Relaxed structures from a DFT study of Li on C's site in C (Fd-3m)

They can include metastable forms and reference structures, such as a clean host or a free molecule. Learned potentials proposed many of the starting structures, and made any amorphous part.

A periodic cell (C127Li, charge -3), relaxed in DD-RSH-CAM:
128
Lattice="7.1195 -7.1195 0 7.1195 0 7.1195 0 -7.1195 7.1195" pbc="T T T"
C 4.882 -3.991 1.323
C 3.125 -2.235 1.323
C 6.575 -5.681 1.437
C 1.435 -0.541 1.43
C 7.591 -8.454 2.223
C 5.781 -6.646 2.228
C 4.001 -4.893 2.225
C 2.223 -3.115 2.224
C 6.681 -7.558 3.104
C 4.882 -5.795 3.126
C 8.451 -5.788 3.104
C 3.112 -4.006 3.112
C 6.686 -3.991 3.126
C 1.324 -2.235 3.124
C 4.896 -2.222 3.112
C 3.125 -0.433 3.125
C 7.571 -10.234 4.004
C 9.343 -8.455 4.005
C 5.789 -8.449 3.999
C 4.003 -6.667 4.004
C 7.563 -6.672 3.998
C 2.223 -4.894 4.003
C 5.782 -4.893 4.005
C 4.002 -3.114 4.004
C 6.676 -9.345 4.892
C 4.895 -7.564 4.892
C 8.454 -7.563 4.892
C 3.125 -5.796 4.883
C 6.675 -5.784 4.893
C 10.237 -5.785 4.893
C 1.324 -3.994 4.883
C 4.896 -4.006 4.896
C 8.456 -4.004 4.893
C 3.112 -2.223 4.896
C 6.686 -2.237 4.88
C 4.883 -0.434 4.882
C 7.591 -12.013 5.784
C 5.789 -10.238 5.788
C 9.343 -10.233 5.784
C 7.564 -8.454 5.783
C 11.121 -8.455 5.783
C 4.001 -8.45 5.788
C 5.782 -6.673 5.784
C 9.343 -6.674 5.783
C 2.226 -6.647 5.782
C 4.003 -4.894 5.783
C 7.562 -4.894 5.783
C 5.782 -3.116 5.782
C 1.435 -5.687 6.577
C 6.575 -0.548 6.57
C 6.68 -11.134 6.68
C 4.895 -9.345 6.674
C 8.454 -9.345 6.674
C 3.107 -7.56 6.678
C 6.674 -7.565 6.673
C 10.236 -7.563 6.674
C 4.893 -5.785 6.674
C 8.456 -5.783 6.673
C 12.026 -5.789 6.68
C 3.126 -3.994 6.685
C 6.675 -4.003 6.674
C 10.237 -4.003 6.674
C 4.882 -2.237 6.684
C 8.45 -2.215 6.676
C 9.346 -12.011 7.537
C 12.899 -8.458 7.534
Li 7.55 -13.793 7.563
C 5.78 -12.01 7.593
C 4.002 -10.233 7.57
C 7.564 -10.24 7.564
C 11.122 -10.234 7.557
C 2.227 -8.456 7.59
C 5.783 -8.454 7.564
C 9.344 -8.454 7.563
C 3.998 -6.674 7.564
C 7.563 -6.674 7.564
C 11.13 -6.674 7.564
C 5.783 -4.894 7.563
C 9.343 -4.894 7.564
C 7.563 -3.108 7.562
C 12.027 -7.559 8.448
C 3.107 -5.788 8.449
C 6.68 -2.214 8.447
C 8.451 -11.133 8.45
C 6.675 -9.346 8.453
C 10.237 -9.344 8.453
C 4.894 -7.563 8.453
C 8.456 -7.565 8.454
C 6.675 -5.784 8.455
C 10.236 -5.785 8.453
C 4.895 -4.003 8.453
C 8.454 -4.003 8.453
C 9.345 -13.821 9.345
C 7.535 -12.008 9.349
C 11.12 -12.018 9.339
C 5.781 -10.232 9.345
C 9.339 -10.237 9.339
C 12.908 -10.23 9.338
C 4.003 -8.454 9.344
C 7.562 -8.454 9.343
C 11.128 -8.449 9.339
C 5.783 -6.675 9.344
C 9.344 -6.674 9.343
C 7.564 -4.894 9.344
C 10.234 -11.125 10.232
C 8.455 -9.345 10.234
C 12.018 -9.341 10.231
C 6.676 -7.564 10.235
C 10.236 -7.564 10.235
C 4.895 -5.784 10.235
C 8.455 -5.786 10.235
C 6.676 -4.003 10.235
C 11.123 -13.801 11.124
C 9.34 -12.018 11.119
C 12.908 -12.018 11.128
C 7.557 -10.234 11.123
C 11.124 -10.234 11.123
C 5.781 -8.455 11.121
C 9.34 -8.45 11.127
C 7.563 -6.675 11.129
C 12.018 -11.126 12.016
C 10.234 -9.342 12.015
C 8.45 -7.561 12.023
C 6.681 -5.79 12.024
C 12.9 -13.822 12.9
C 11.128 -12.018 12.908
C 9.339 -10.231 12.907
C 7.535 -8.46 12.897

A periodic cell (C127Li, charge +3), relaxed in DD-RSH-CAM:
128
Lattice="7.1195 -7.1195 0 7.1195 0 7.1195 0 -7.1195 7.1195" pbc="T T T"
C 3.12 -2.23 1.349
C 4.873 -3.983 1.366
C 1.415 -0.532 1.423
C 6.548 -5.66 1.539
C 7.554 -8.442 2.213
C 5.788 -6.686 2.247
C 4 -4.896 2.235
C 2.223 -3.114 2.225
C 6.68 -7.567 3.132
C 4.876 -5.772 3.145
C 8.457 -5.792 3.131
C 3.115 -4.001 3.113
C 6.656 -3.987 3.144
C 1.342 -2.23 3.121
C 4.893 -2.224 3.115
C 3.12 -0.458 3.12
C 7.563 -10.23 4
C 5.787 -8.462 4.013
C 9.342 -8.454 4.004
C 4.008 -6.688 4.012
C 7.567 -6.679 4.015
C 2.233 -4.893 3.998
C 5.786 -4.898 4.018
C 4.007 -3.116 4.006
C 6.68 -9.349 4.902
C 4.901 -7.57 4.904
C 8.458 -7.568 4.904
C 3.147 -5.761 4.873
C 6.681 -5.79 4.906
C 10.241 -5.791 4.903
C 1.365 -3.976 4.866
C 4.9 -4.006 4.896
C 8.462 -4.013 4.903
C 6.656 -2.254 4.877
C 3.116 -2.223 4.89
C 4.873 -0.474 4.872
C 7.603 -11.999 5.77
C 5.789 -10.243 5.791
C 9.353 -10.227 5.782
C 4.01 -8.462 5.79
C 7.567 -8.459 5.79
C 11.12 -8.463 5.785
C 2.24 -6.69 5.796
C 5.79 -6.681 5.791
C 9.348 -6.679 5.79
C 4.019 -4.896 5.786
C 7.57 -4.901 5.791
C 5.787 -3.128 5.789
C 1.565 -5.63 6.521
C 3.147 -3.982 6.65
C 6.548 -0.651 6.55
C 6.695 -11.115 6.691
C 4.902 -9.349 6.682
C 8.461 -9.343 6.68
C 3.131 -7.565 6.684
C 6.682 -7.569 6.681
C 10.234 -7.57 6.68
C 4.907 -5.79 6.68
C 8.46 -5.791 6.681
C 12.007 -5.803 6.693
C 6.681 -4.015 6.68
C 10.24 -4.012 6.681
C 4.876 -2.254 6.661
C 8.457 -2.241 6.682
Li 6.992 -13.202 6.968
C 5.777 -12.006 7.601
C 9.358 -12.026 7.582
C 4 -10.232 7.564
C 7.574 -10.233 7.574
C 11.128 -10.241 7.579
C 5.79 -8.459 7.569
C 9.349 -8.46 7.571
C 12.908 -8.475 7.578
C 2.208 -8.439 7.555
C 4.015 -6.679 7.569
C 7.569 -6.679 7.57
C 11.124 -6.685 7.575
C 5.79 -4.9 7.571
C 9.348 -4.9 7.57
C 7.567 -3.125 7.57
C 8.457 -11.124 8.456
C 6.681 -9.343 8.461
C 10.239 -9.35 8.461
C 4.904 -7.568 8.458
C 8.46 -7.569 8.458
C 12.014 -7.568 8.459
C 3.131 -5.794 8.456
C 6.681 -5.791 8.459
C 10.234 -5.79 8.461
C 4.901 -4.013 8.461
C 8.458 -4.013 8.458
C 6.68 -2.242 8.458
C 9.328 -13.785 9.33
C 4.004 -8.454 9.344
C 7.571 -8.46 9.35
C 5.789 -6.679 9.349
C 7.567 -4.899 9.349
C 7.58 -12.024 9.361
C 11.13 -12.02 9.353
C 5.786 -10.23 9.353
C 9.351 -10.241 9.352
C 12.906 -10.242 9.352
C 11.129 -8.463 9.353
C 9.348 -6.682 9.35
C 10.241 -11.132 10.241
C 12.021 -9.351 10.242
C 8.461 -9.35 10.239
C 6.681 -7.571 10.233
C 10.239 -7.57 10.24
C 4.902 -5.792 10.24
C 8.461 -5.789 10.232
C 6.681 -4.012 10.24
C 11.119 -13.794 11.121
C 9.351 -12.02 11.133
C 12.909 -12.02 11.133
C 7.58 -10.241 11.131
C 11.129 -10.241 11.131
C 5.786 -8.463 11.12
C 9.35 -8.462 11.131
C 7.573 -6.684 11.123
C 12.023 -11.132 12.022
C 10.24 -9.35 12.022
C 8.457 -7.566 12.014
C 6.695 -5.801 12.005
C 12.896 -13.831 12.896
C 11.133 -12.021 12.911
C 9.351 -10.242 12.91
C 7.58 -8.472 12.914

A periodic cell (C127Li, charge -1), relaxed in DD-RSH-CAM:
128
Lattice="7.1195 -7.1195 0 7.1195 0 7.1195 0 -7.1195 7.1195" pbc="T T T"
C 4.875 -3.984 1.332
C 3.135 -2.243 1.331
C 6.51 -5.69 1.43
C 1.428 -0.601 1.428
C 7.586 -8.476 2.24
C 5.757 -6.654 2.243
C 3.999 -4.89 2.229
C 2.227 -3.118 2.228
C 6.679 -7.561 3.109
C 4.875 -5.788 3.135
C 8.445 -5.796 3.105
C 3.115 -4.004 3.115
C 6.672 -3.992 3.128
C 1.333 -2.242 3.134
C 4.9 -2.219 3.12
C 3.132 -0.445 3.131
C 7.571 -10.233 4.006
C 5.787 -8.451 4.004
C 9.348 -8.456 4.011
C 4.004 -6.669 4.005
C 7.561 -6.677 4.002
C 2.227 -4.891 4.001
C 5.781 -4.891 4.012
C 4.007 -3.111 4.008
C 6.677 -9.344 4.895
C 4.896 -7.563 4.895
C 8.457 -7.564 4.896
C 3.135 -5.788 4.876
C 6.676 -5.783 4.895
C 10.236 -5.783 4.894
C 1.333 -3.985 4.876
C 4.9 -3.999 4.9
C 8.457 -4.005 4.894
C 3.122 -2.219 4.9
C 6.681 -2.218 4.901
C 4.904 -0.436 4.903
C 7.585 -11.999 5.762
C 5.787 -10.235 5.788
C 9.348 -10.228 5.783
C 4.003 -8.451 5.788
C 7.565 -8.453 5.786
C 11.132 -8.448 5.791
C 2.241 -6.651 5.759
C 5.785 -6.673 5.786
C 9.345 -6.674 5.785
C 4.01 -4.891 5.782
C 7.564 -4.893 5.785
C 5.79 -3.107 5.791
C 1.429 -5.692 6.515
C 6.644 -0.477 6.641
C 6.679 -11.13 6.678
C 4.896 -9.344 6.676
C 8.457 -9.343 6.675
C 3.109 -7.561 6.679
C 6.676 -7.564 6.675
C 10.237 -7.561 6.678
C 4.896 -5.783 6.675
C 8.455 -5.784 6.674
C 12.014 -5.776 6.683
C 3.131 -3.989 6.674
C 6.678 -4.002 6.678
C 10.236 -4.003 6.676
C 4.904 -2.216 6.683
C 8.465 -2.224 6.684
C 9.346 -12.013 7.534
C 5.756 -11.996 7.585
C 4.004 -10.234 7.57
C 7.561 -10.237 7.562
C 11.133 -10.225 7.565
C 2.242 -8.48 7.589
C 5.785 -8.453 7.566
C 9.345 -8.454 7.565
C 12.925 -8.433 7.578
C 4.002 -6.677 7.562
C 7.564 -6.674 7.565
C 11.124 -6.671 7.568
C 5.784 -4.893 7.565
C 9.343 -4.894 7.564
C 7.567 -3.113 7.567
Li 7.818 -13.529 7.828
C 8.445 -11.134 8.443
C 3.106 -5.796 8.444
C 6.676 -9.344 8.456
C 10.236 -9.345 8.456
C 4.896 -7.564 8.456
C 8.455 -7.565 8.454
C 12.015 -7.556 8.463
C 6.675 -5.784 8.455
C 10.233 -5.782 8.457
C 4.895 -4.004 8.456
C 8.457 -4.006 8.457
C 6.685 -2.224 8.463
C 9.346 -13.826 9.346
C 7.537 -12.015 9.343
C 11.116 -12.02 9.338
C 5.781 -10.228 9.348
C 9.338 -10.241 9.339
C 12.905 -10.234 9.344
C 4.01 -8.456 9.348
C 7.564 -8.454 9.345
C 11.123 -8.453 9.344
C 5.784 -6.674 9.346
C 9.343 -6.675 9.344
C 7.563 -4.894 9.344
C 10.232 -11.128 10.231
C 8.457 -9.345 10.234
C 12.017 -9.343 10.234
C 6.679 -7.561 10.236
C 10.236 -7.562 10.236
C 4.895 -5.783 10.235
C 8.457 -5.782 10.233
C 6.678 -4.003 10.236
C 11.133 -13.793 11.133
C 9.338 -12.02 11.116
C 12.905 -12.014 11.124
C 7.565 -10.226 11.133
C 11.123 -10.235 11.123
C 9.343 -8.453 11.124
C 5.79 -8.447 11.132
C 7.567 -6.671 11.125
C 12.016 -11.124 12.015
C 10.236 -9.343 12.015
C 8.465 -7.555 12.014
C 6.684 -5.776 12.014
C 12.923 -13.781 12.923
C 11.123 -12.014 12.905
C 9.343 -10.234 12.905
C 7.58 -8.431 12.927

A periodic cell (C127Li, charge +1), relaxed in DD-RSH-CAM:
128
Lattice="7.1195 -7.1195 0 7.1195 0 7.1195 0 -7.1195 7.1195" pbc="T T T"
C 4.89 -3.996 1.343
C 6.564 -5.712 1.411
C 3.135 -2.245 1.351
C 1.444 -0.635 1.538
C 5.787 -6.68 2.225
C 4.007 -4.895 2.225
C 2.228 -3.123 2.234
C 7.563 -8.487 2.267
C 6.677 -7.568 3.13
C 4.89 -5.778 3.124
C 8.454 -5.794 3.125
C 3.121 -4.004 3.115
C 6.664 -4 3.121
C 4.899 -2.223 3.12
C 3.136 -0.452 3.146
C 1.342 -2.251 3.151
C 7.56 -10.23 4.008
C 5.777 -8.453 4.013
C 9.348 -8.455 4.022
C 4.009 -6.671 4
C 7.561 -6.676 4.014
C 2.229 -4.886 3.995
C 5.787 -4.893 4.009
C 4.008 -3.111 4.008
C 6.673 -9.341 4.9
C 4.89 -7.559 4.901
C 8.455 -7.563 4.905
C 3.137 -5.77 4.871
C 6.675 -5.782 4.901
C 10.234 -5.782 4.9
C 1.342 -3.969 4.866
C 4.898 -3.999 4.897
C 8.454 -4.002 4.901
C 3.121 -2.219 4.902
C 6.664 -2.223 4.895
C 4.889 -0.444 4.892
C 7.563 -11.974 5.749
C 5.777 -10.228 5.787
C 9.347 -10.218 5.784
C 3.993 -8.448 5.792
C 7.559 -8.45 5.79
C 11.126 -8.447 5.791
C 5.781 -6.672 5.789
C 9.342 -6.67 5.791
C 2.229 -6.646 5.761
C 4.012 -4.886 5.783
C 7.562 -4.892 5.79
C 5.787 -3.11 5.791
C 1.444 -5.587 6.479
C 6.566 -0.508 6.606
C 6.678 -11.112 6.671
C 4.89 -9.339 6.679
C 8.455 -9.335 6.676
C 6.673 -7.559 6.68
C 10.232 -7.56 6.679
C 3.104 -7.548 6.689
C 4.895 -5.78 6.677
C 8.454 -5.781 6.68
C 12.007 -5.783 6.678
C 3.134 -3.977 6.666
C 6.675 -4.002 6.681
C 10.233 -4.001 6.679
C 4.889 -2.226 6.674
C 8.453 -2.222 6.692
C 9.347 -11.988 7.545
C 5.788 -12.017 7.558
C 4.009 -10.239 7.567
C 7.561 -10.226 7.563
C 11.129 -10.224 7.569
C 2.227 -8.473 7.592
C 5.781 -8.451 7.567
C 9.342 -8.449 7.569
C 12.909 -8.443 7.577
Li 0.914 -6.666 7.573
C 4.001 -6.671 7.568
C 7.561 -6.67 7.568
C 11.12 -6.671 7.568
C 5.781 -4.892 7.568
C 9.343 -4.891 7.568
C 7.561 -3.114 7.573
C 8.453 -11.117 8.444
C 3.105 -5.794 8.446
C 6.675 -9.338 8.456
C 10.233 -9.34 8.456
C 4.896 -7.562 8.459
C 8.454 -7.559 8.457
C 12.007 -7.56 8.457
C 6.673 -5.781 8.458
C 10.232 -5.781 8.457
C 4.891 -4.003 8.457
C 8.455 -4.006 8.46
C 6.678 -2.228 8.464
C 7.58 -12.037 9.323
C 11.113 -12.014 9.344
C 5.788 -10.231 9.345
C 9.34 -10.232 9.345
C 12.898 -10.233 9.348
C 11.12 -8.451 9.348
C 7.563 -8.449 9.346
C 5.782 -6.67 9.347
C 9.343 -6.671 9.346
C 7.561 -4.891 9.347
C 9.349 -13.814 9.375
C 4.012 -8.455 9.354
C 10.23 -11.122 10.236
C 8.454 -9.339 10.236
C 12.01 -9.342 10.237
C 6.676 -7.559 10.235
C 10.233 -7.56 10.237
C 4.891 -5.782 10.235
C 8.456 -5.779 10.232
C 6.673 -4.002 10.237
C 11.128 -13.789 11.135
C 9.341 -12.012 11.128
C 12.898 -12.009 11.124
C 7.573 -10.231 11.128
C 11.118 -10.23 11.128
C 5.787 -8.448 11.127
C 9.34 -8.448 11.128
C 7.562 -6.666 11.123
C 12.01 -11.12 12.016
C 10.228 -9.339 12.02
C 8.454 -7.547 12.013
C 6.677 -5.774 12.007
C 12.907 -13.782 12.91
C 11.12 -12.01 12.908
C 9.339 -10.229 12.911
C 7.579 -8.424 12.931

A periodic cell (C127Li, net moment 1 μB), relaxed in DD-RSH-CAM:
128
Lattice="7.1195 -7.1195 0 7.1195 0 7.1195 0 -7.1195 7.1195" pbc="T T T"
C 4.882 -3.987 1.34
C 3.134 -2.239 1.341
C 6.513 -5.672 1.47
C 1.454 -0.621 1.485
C 4.001 -4.89 2.231
C 2.228 -3.118 2.231
C 7.57 -8.479 2.253
C 5.761 -6.666 2.251
C 6.677 -7.562 3.124
C 4.878 -5.783 3.139
C 8.45 -5.791 3.121
C 3.119 -4.002 3.117
C 6.672 -3.987 3.135
C 1.337 -2.243 3.141
C 4.902 -2.218 3.122
C 3.135 -0.447 3.138
C 7.566 -10.232 4.007
C 5.784 -8.453 4.01
C 9.348 -8.455 4.017
C 4.005 -6.671 4.007
C 7.562 -6.675 4.012
C 2.229 -4.888 3.998
C 5.783 -4.89 4.016
C 4.009 -3.11 4.01
C 6.676 -9.343 4.899
C 4.896 -7.562 4.9
C 8.458 -7.562 4.902
C 3.137 -5.781 4.874
C 6.677 -5.782 4.902
C 10.238 -5.783 4.898
C 1.338 -3.981 4.873
C 4.902 -3.996 4.902
C 8.457 -4.003 4.898
C 3.124 -2.217 4.903
C 6.683 -2.219 4.898
C 4.902 -0.435 4.899
C 7.572 -11.991 5.752
C 5.784 -10.233 5.788
C 9.348 -10.224 5.783
C 4.001 -8.452 5.789
C 7.564 -8.452 5.789
C 11.134 -8.446 5.792
C 2.243 -6.661 5.753
C 5.784 -6.672 5.789
C 9.347 -6.672 5.79
C 4.012 -4.889 5.783
C 7.565 -4.891 5.789
C 5.791 -3.105 5.792
C 1.459 -5.65 6.481
C 6.652 -0.469 6.636
C 6.68 -11.124 6.678
C 4.896 -9.342 6.678
C 8.458 -9.34 6.677
C 3.112 -7.557 6.679
C 6.677 -7.562 6.678
C 10.24 -7.561 6.679
C 4.898 -5.781 6.677
C 8.457 -5.782 6.678
C 12.018 -5.781 6.68
C 3.134 -3.985 6.67
C 6.679 -4.001 6.679
C 10.237 -4.002 6.678
C 4.904 -2.216 6.683
C 8.458 -2.222 6.681
C 9.351 -12.003 7.544
C 5.769 -12.004 7.575
C 4.005 -10.233 7.569
C 7.563 -10.232 7.564
C 11.133 -10.224 7.568
C 2.232 -8.471 7.576
C 5.784 -8.452 7.567
C 9.346 -8.451 7.567
C 12.925 -8.432 7.57
C 4.003 -6.674 7.564
C 7.565 -6.672 7.567
C 11.127 -6.671 7.568
C 5.785 -4.891 7.567
C 9.345 -4.892 7.567
C 7.566 -3.111 7.568
Li 7.858 -13.535 7.791
C 8.448 -11.125 8.447
C 3.112 -5.792 8.447
C 6.677 -9.341 8.456
C 10.237 -9.342 8.456
C 4.897 -7.562 8.457
C 8.457 -7.562 8.456
C 12.018 -7.557 8.46
C 6.677 -5.782 8.456
C 10.237 -5.781 8.457
C 4.896 -4.003 8.456
C 8.458 -4.003 8.457
C 6.681 -2.223 8.46
C 11.118 -12.015 9.343
C 5.784 -10.226 9.35
C 9.342 -10.237 9.343
C 12.904 -10.232 9.345
C 7.565 -8.452 9.345
C 11.126 -8.452 9.346
C 5.785 -6.672 9.345
C 9.345 -6.672 9.345
C 7.565 -4.892 9.345
C 9.35 -13.811 9.361
C 7.55 -12.009 9.356
C 4.012 -8.454 9.351
C 10.234 -11.125 10.234
C 8.457 -9.343 10.234
C 12.016 -9.343 10.236
C 6.679 -7.56 10.235
C 10.237 -7.562 10.235
C 4.896 -5.783 10.234
C 8.458 -5.781 10.232
C 6.677 -4.002 10.235
C 11.132 -13.791 11.134
C 9.343 -12.015 11.125
C 12.903 -12.011 11.123
C 7.568 -10.226 11.132
C 11.123 -10.233 11.126
C 9.345 -8.453 11.123
C 5.79 -8.447 11.131
C 7.566 -6.67 11.123
C 12.016 -11.123 12.016
C 10.235 -9.342 12.016
C 8.46 -7.558 12.008
C 6.68 -5.778 12.008
C 12.921 -13.787 12.916
C 11.125 -12.012 12.907
C 9.344 -10.232 12.908
C 7.572 -8.436 12.916

A periodic cell (C127Li, charge -2, net moment 1 μB), relaxed in r2SCAN with forces of up to 0.15 eV/Å left:
128
Lattice="7.1195 -7.1195 0 7.1195 0 7.1195 0 -7.1195 7.1195" pbc="T T T"
C 4.879 -3.991 1.331
C 3.126 -2.242 1.33
C 6.576 -5.649 1.447
C 1.45 -0.552 1.44
C 7.591 -8.462 2.232
C 5.785 -6.649 2.229
C 3.998 -4.897 2.23
C 2.221 -3.121 2.23
C 6.681 -7.561 3.108
C 4.881 -5.792 3.131
C 8.449 -5.789 3.113
C 3.11 -4.01 3.118
C 6.681 -3.989 3.135
C 1.325 -2.244 3.134
C 4.892 -2.225 3.116
C 3.125 -0.439 3.132
C 7.565 -10.241 4.012
C 5.786 -8.451 4.003
C 9.34 -8.459 4.011
C 3.998 -6.672 4.011
C 7.561 -6.676 4.003
C 2.219 -4.899 4.01
C 5.779 -4.895 4.012
C 3.998 -3.119 4.009
C 6.673 -9.347 4.897
C 4.891 -7.567 4.897
C 8.453 -7.566 4.898
C 3.116 -5.796 4.894
C 6.673 -5.787 4.898
C 10.235 -5.787 4.898
C 1.323 -4.002 4.892
C 4.891 -4.01 4.901
C 8.455 -4.007 4.897
C 3.11 -2.227 4.9
C 6.681 -2.247 4.879
C 4.878 -0.44 4.882
C 7.572 -12.018 5.79
C 5.784 -10.238 5.791
C 9.338 -10.238 5.789
C 3.997 -8.454 5.792
C 7.561 -8.457 5.787
C 11.117 -8.459 5.787
C 2.211 -6.667 5.794
C 5.78 -6.677 5.787
C 9.341 -6.677 5.788
C 3.997 -4.9 5.789
C 7.561 -4.898 5.787
C 5.779 -3.123 5.785
C 6.57 -0.566 6.536
C 1.408 -5.702 6.595
C 6.673 -11.129 6.683
C 4.892 -9.347 6.678
C 8.452 -9.347 6.679
C 3.105 -7.567 6.684
C 6.672 -7.567 6.677
C 10.234 -7.566 6.678
C 4.89 -5.789 6.679
C 8.454 -5.787 6.678
C 12.023 -5.791 6.683
C 3.115 -4.003 6.686
C 6.673 -4.009 6.678
C 10.235 -4.008 6.678
C 4.88 -2.242 6.682
C 8.45 -2.224 6.68
C 12.903 -8.461 7.541
Li 7.467 -13.865 7.631
C 5.776 -12.003 7.592
C 9.329 -12.024 7.558
C 4.001 -10.237 7.574
C 7.56 -10.238 7.569
C 11.116 -10.241 7.564
C 2.228 -8.465 7.594
C 5.78 -8.457 7.568
C 9.342 -8.457 7.567
C 3.995 -6.679 7.569
C 7.561 -6.678 7.568
C 11.128 -6.677 7.567
C 5.779 -4.898 7.567
C 9.341 -4.898 7.568
C 7.561 -3.114 7.566
C 12.029 -7.558 8.449
C 8.447 -11.129 8.46
C 6.672 -9.346 8.459
C 10.236 -9.345 8.457
C 4.891 -7.567 8.458
C 8.454 -7.567 8.458
C 3.105 -5.794 8.457
C 6.672 -5.787 8.458
C 10.234 -5.788 8.457
C 4.892 -4.007 8.458
C 8.452 -4.008 8.457
C 6.682 -2.219 8.452
C 11.116 -12.021 9.343
C 9.34 -10.238 9.344
C 12.906 -10.233 9.342
C 4.001 -8.459 9.349
C 7.561 -8.457 9.348
C 11.129 -8.451 9.341
C 5.78 -6.678 9.347
C 9.342 -6.677 9.348
C 7.561 -4.898 9.348
C 9.346 -13.823 9.353
C 7.538 -11.997 9.363
C 5.778 -10.232 9.351
C 10.233 -11.127 10.237
C 8.455 -9.347 10.237
C 12.018 -9.343 10.233
C 6.672 -7.568 10.237
C 10.236 -7.566 10.237
C 4.892 -5.786 10.237
C 8.452 -5.789 10.239
C 6.674 -4.006 10.238
C 11.12 -13.801 11.127
C 9.339 -12.021 11.125
C 12.903 -12.02 11.129
C 7.559 -10.238 11.127
C 11.123 -10.236 11.126
C 5.778 -8.461 11.124
C 9.341 -8.454 11.127
C 7.56 -6.679 11.13
C 12.015 -11.127 12.018
C 10.233 -9.346 12.018
C 8.448 -7.569 12.02
C 6.674 -5.792 12.02
C 12.895 -13.819 12.894
C 11.127 -12.021 12.912
C 9.34 -10.236 12.911
C 7.539 -8.476 12.886
